Relaxed structures: PdSn5

In PdSn5, one Sn atom in 20 (site 1 of 3) was replaced by Ga or Bi. All runs used one cell of 24 atoms, in which the atoms and the lattice relaxed.

PdSn5 (Fmmm), relaxed in PBEsol (our DFT code):
{"group": "Fmmm", "cell": {"a": 9.358, "b": 9.401, "c": 13.467}, "sites": [["Pd", "8f", 0.25, 0.25, 0.25], ["Sn", "8e", 0.25, 0.25, 0], ["Sn", "16m", 0, 0.16, 0.352], ["Sn", "16n", 0.1606, 0, 0.1476]]}

PdSn5 (Fmmm), relaxed in r2SCAN (our DFT code):
{"group": "Fmmm", "cell": {"a": 9.381, "b": 9.438, "c": 13.772}, "sites": [["Pd", "8f", 0.25, 0.25, 0.25], ["Sn", "8e", 0.25, 0.25, 0], ["Sn", "16m", 0, 0.1602, 0.3507], ["Sn", "16n", 0.161, 0, 0.1492]]}

PdSn5 (Fmmm), relaxed in HSE06 (our DFT code):
{"group": "Fmmm", "cell": {"a": 9.395, "b": 9.455, "c": 13.662}, "sites": [["Pd", "8f", 0.25, 0.25, 0.25], ["Sn", "8e", 0.25, 0.25, 0], ["Sn", "16m", 0, 0.16, 0.3508], ["Sn", "16n", 0.1607, 0, 0.1489]]}

PdSn5 (Fmmm), relaxed in LDA (SIESTA):
{"group": "Fmmm", "cell": {"a": 9.345, "b": 9.383, "c": 13.342}, "sites": [["Pd", "8f", 0.25, 0.25, 0.25], ["Sn", "8e", 0.25, 0.25, 0], ["Sn", "16m", 0, 0.1599, 0.3526], ["Sn", "16n", 0.1605, 0, 0.1469]]}

Ga substituting for Sn (site 1 of 3) in PdSn5 (Fmmm), 1 in 20, relaxed in PBEsol (our DFT code):
{"group": "C2/m", "cell": {"a": 9.381, "b": 13.207, "c": 9.386, "beta": 90.01}, "sites": [["Ga", "2a", 0, 0, 0], ["Pd", "4g", 0, 0.2568, 0], ["Pd", "4h", 0, 0.242, 0.5], ["Sn", "2b", 0, 0.5, 0], ["Sn", "2c", 0, 0, 0.5], ["Sn", "2d", 0, 0.5, 0.5], ["Sn", "8j", 0.089, 0.1424, 0.7581], ["Sn", "8j", 0.0909, 0.3511, 0.252], ["Sn", "8j", 0.2423, 0.1421, 0.0853], ["Sn", "8j", 0.247, 0.3516, 0.5947]]}

Ga substituting for Sn (site 1 of 3) in PdSn5 (Fmmm), 1 in 20, relaxed in r2SCAN (our DFT code):
{"group": "C2/m", "cell": {"a": 9.414, "b": 13.497, "c": 9.415, "beta": 90.01}, "sites": [["Ga", "2a", 0, 0, 0], ["Pd", "4g", 0, 0.2592, 0], ["Pd", "4h", 0, 0.24, 0.5], ["Sn", "2b", 0, 0.5, 0], ["Sn", "2c", 0, 0, 0.5], ["Sn", "2d", 0, 0.5, 0.5], ["Sn", "8j", 0.0884, 0.1438, 0.2412], ["Sn", "8j", 0.0911, 0.3499, 0.747], ["Sn", "8j", 0.241, 0.1435, 0.9156], ["Sn", "8j", 0.2461, 0.3499, 0.4047]]}

Ga substituting for Sn (site 1 of 3) in PdSn5 (Fmmm), 1 in 20, relaxed in HSE06 (our DFT code):
{"group": "C2/m", "cell": {"a": 9.436, "b": 13.387, "c": 9.438, "beta": 90.0}, "sites": [["Ga", "2a", 0, 0, 0], ["Pd", "4g", 0, 0.2568, 0], ["Pd", "4h", 0, 0.2418, 0.5], ["Sn", "2b", 0, 0.5, 0], ["Sn", "2c", 0, 0, 0.5], ["Sn", "2d", 0, 0.5, 0.5], ["Sn", "8j", 0.0893, 0.1444, 0.7574], ["Sn", "8j", 0.0908, 0.3503, 0.2518], ["Sn", "8j", 0.2427, 0.1435, 0.0855], ["Sn", "8j", 0.247, 0.3507, 0.5947]]}

Ga substituting for Sn (site 1 of 3) in PdSn5 (Fmmm), 1 in 20, relaxed in LDA (SIESTA):
{"group": "C2/m", "cell": {"a": 9.369, "b": 13.081, "c": 9.369, "beta": 90.01}, "sites": [["Ga", "2a", 0, 0, 0], ["Pd", "4g", 0, 0.2574, 0], ["Pd", "4h", 0, 0.2408, 0.5], ["Sn", "2b", 0, 0.5, 0], ["Sn", "2c", 0, 0, 0.5], ["Sn", "2d", 0, 0.5, 0.5], ["Sn", "8j", 0.0893, 0.1415, 0.2414], ["Sn", "8j", 0.0908, 0.3514, 0.7475], ["Sn", "8j", 0.2419, 0.1412, 0.915], ["Sn", "8j", 0.2464, 0.3522, 0.4049]]}

Bi substituting for Sn (site 1 of 3) in PdSn5 (Fmmm), 1 in 20, relaxed in PBEsol (our DFT code):
{"group": "C2/m", "cell": {"a": 9.383, "b": 13.654, "c": 9.35, "beta": 90.0}, "sites": [["Bi", "2a", 0, 0, 0], ["Pd", "4g", 0, 0.2417, 0], ["Pd", "4h", 0, 0.2549, 0.5], ["Sn", "2b", 0, 0.5, 0], ["Sn", "2c", 0, 0, 0.5], ["Sn", "2d", 0, 0.5, 0.5], ["Sn", "8j", 0.0889, 0.3512, 0.2474], ["Sn", "8j", 0.0897, 0.1502, 0.7448], ["Sn", "8j", 0.2442, 0.3494, 0.9098], ["Sn", "8j", 0.2486, 0.148, 0.4126]]}

Bi substituting for Sn (site 1 of 3) in PdSn5 (Fmmm), 1 in 20, relaxed in r2SCAN (our DFT code):
{"group": "C2/m", "cell": {"a": 9.412, "b": 13.967, "c": 9.376, "beta": 90.03}, "sites": [["Bi", "2a", 0, 0, 0], ["Pd", "4g", 0, 0.2384, 0], ["Pd", "4h", 0, 0.2563, 0.5], ["Sn", "2b", 0, 0.5, 0], ["Sn", "2c", 0, 0, 0.5], ["Sn", "2d", 0, 0.5, 0.5], ["Sn", "8j", 0.0881, 0.3497, 0.2466], ["Sn", "8j", 0.0897, 0.1513, 0.7437], ["Sn", "8j", 0.2425, 0.3481, 0.9104], ["Sn", "8j", 0.2484, 0.1495, 0.4129]]}

Bi substituting for Sn (site 1 of 3) in PdSn5 (Fmmm), 1 in 20, relaxed in HSE06 (our DFT code):
{"group": "C2/m", "cell": {"a": 9.437, "b": 13.834, "c": 9.39, "beta": 90.01}, "sites": [["Bi", "2a", 0, 0, 0], ["Pd", "4g", 0, 0.2403, 0], ["Pd", "4h", 0, 0.256, 0.5], ["Sn", "2b", 0, 0.5, 0], ["Sn", "2c", 0, 0, 0.5], ["Sn", "2d", 0, 0.5, 0.5], ["Sn", "8j", 0.089, 0.3498, 0.247], ["Sn", "8j", 0.0895, 0.1511, 0.7445], ["Sn", "8j", 0.2441, 0.3486, 0.9104], ["Sn", "8j", 0.2485, 0.1495, 0.4124]]}

Bi substituting for Sn (site 1 of 3) in PdSn5 (Fmmm), 1 in 20, relaxed in LDA (SIESTA):
{"group": "C2/m", "cell": {"a": 9.362, "b": 13.537, "c": 9.331, "beta": 90.01}, "sites": [["Bi", "2a", 0, 0, 0], ["Pd", "4g", 0, 0.2421, 0], ["Pd", "4h", 0, 0.2552, 0.5], ["Sn", "2b", 0, 0.5, 0], ["Sn", "2c", 0, 0, 0.5], ["Sn", "2d", 0, 0.5, 0.5], ["Sn", "8j", 0.0893, 0.3522, 0.2473], ["Sn", "8j", 0.0895, 0.1497, 0.7447], ["Sn", "8j", 0.2444, 0.3501, 0.9096], ["Sn", "8j", 0.2483, 0.1473, 0.4126]]}
